Ti7GaN2 (Fm-3m)

The starting structure is a calculated one, made by putting other elements into a structure from the Materials Project or the Crystallography Open Database and relaxing it with the learned potential PET-OMat.

Our DFT code relaxed the cell in r2SCAN, with our DFT code's soft PAW datasets, plane waves to 500 eV, Gaussian smearing of 0.1 eV. That geometry also served for the hybrid HSE06 (our DFT code). A copy was also relaxed with PBEsol (our DFT code) and the machine-learned potential SevenNet-0.

Computing times, on virtual CPUs of a shared Intel Xeon server
Method | k-points | One run
r2SCAN (our DFT code) | 7×7×7 | 43 s on 1 CPU
r2SCAN (VASP) | 7×7×7 | not given
PBEsol (our DFT code) | 7×7×7 | 26 s on 1 CPU
r2SCAN+SOC (our DFT code) | 7×7×7 | 2.3 min on 4 CPUs
MS1 (VASP) | 7×7×7 | not given
HSE06 (our DFT code) | 7×7×7 | 67 s on 8 CPUs
HSE12s (our DFT code) | 7×7×7 | 85 s on 8 CPUs
SevenNet-0 | n/a | under 1 s on 1 CPU
PBEsol+DMFT (w2dynamics) | 10×10×10 | not given
One run is the wall time to compute the 10-atom cell from scratch, at fixed geometry with those k-points, plus any analysis of its bands, orbitals and charges, which differs between methods. DMFT's k-points and times are for primitive cells, which can have fewer atoms, and one run covers its bands and all the iterations of its loop.

HSE06 tends to make a metal's bands too wide and its moments too large, so a GGA is often nearer to measurement. The density of states is a broadened average over interpolated bands, and can be 20% or more from the value at the Fermi level itself.

Formation energy (eV/atom): r2SCAN gives −0.963, PBEsol gives −0.964, SevenNet-0 gives −0.894
Volume per atom (Å³): r2SCAN gives 14.06, PBEsol gives 13.75, SevenNet-0 gives 14.30
Bulk modulus (GPa): PBEsol gives 175, SevenNet-0 gives 124
Density of states at E_F (states/eV per atom): r2SCAN gives 1.00, HSE06 gives 0.86, PBEsol gives 1.00
Shear modulus (GPa): PBEsol gives 79, SevenNet-0 gives 54
Debye temperature from elasticity (K): PBEsol gives 540, SevenNet-0 gives 448

It has no band gap in r2SCAN, and the states at the Fermi level are mainly Ti d. It has none in HSE06 or HSE12s either. Dynamical mean-field theory (PBEsol+DMFT in w2dynamics; U = 4.6 eV and J = 0.57 eV on Ti d; a static U of 6 eV on N p) describes the paramagnet at 600 K. Such results depend on U and J, and some true Mott insulators stay metals. The paramagnet is a Fermi liquid. It has a mass enhancement of 1.3 and no large unscreened d moment.

At 0 K, PBEsol finds an imaginary vibration in a supercell of 80 atoms, which may only come from too few k-points.

The crystal is cubic (Fm-3m). Its primitive cell in POSCAR format:
Ti7GaN2
1.0
0 4.1273 4.1273
4.1273 0 4.1273
4.1273 4.1273 0
N Ti Ga
2 7 1
Direct
0.25 0.25 0.25
0.75 0.75 0.75
0 0 0
0.5 0 0
0.5 0 0.5
0 0.5 0.5
0 0.5 0
0.5 0.5 0
0 0 0.5
0.5 0.5 0.5